Relaxed structures: Sc3InN

In Sc3InN, every In atom was replaced by Al or Y. Each began in the structure of Sc3InN, and the atoms and the lattice relaxed within its symmetry.

Sc3AlN (Pm-3m), relaxed in LDA (SIESTA):
{"group": "Pm-3m", "cell": {"a": 4.337}, "sites": [["Al", "1a", 0, 0, 0], ["N", "1b", 0.5, 0.5, 0.5], ["Sc", "3c", 0, 0.5, 0.5]]}

Sc3YN (Pm-3m), relaxed in LDA (SIESTA):
{"group": "Pm-3m", "cell": {"a": 4.528}, "sites": [["N", "1b", 0.5, 0.5, 0.5], ["Sc", "3c", 0, 0.5, 0.5], ["Y", "1a", 0, 0, 0]]}

Sc3AlN (Pm-3m), held on the lattice of Sc3InN, relaxed in PBE (VASP):
{"group": "Pm-3m", "cell": {"a": 4.474}, "sites": [["Al", "1a", 0, 0, 0], ["N", "1b", 0.5, 0.5, 0.5], ["Sc", "3c", 0, 0.5, 0.5]]}

Sc3AlN (Pm-3m), held on the lattice of Sc3InN, relaxed in r2SCAN (VASP):
{"group": "Pm-3m", "cell": {"a": 4.464}, "sites": [["Al", "1a", 0, 0, 0], ["N", "1b", 0.5, 0.5, 0.5], ["Sc", "3c", 0, 0.5, 0.5]]}

Sc3AlN (Pm-3m), held on the lattice of Sc3InN, relaxed in LDA (SIESTA):
{"group": "Pm-3m", "cell": {"a": 4.381}, "sites": [["Al", "1a", 0, 0, 0], ["N", "1b", 0.5, 0.5, 0.5], ["Sc", "3c", 0, 0.5, 0.5]]}
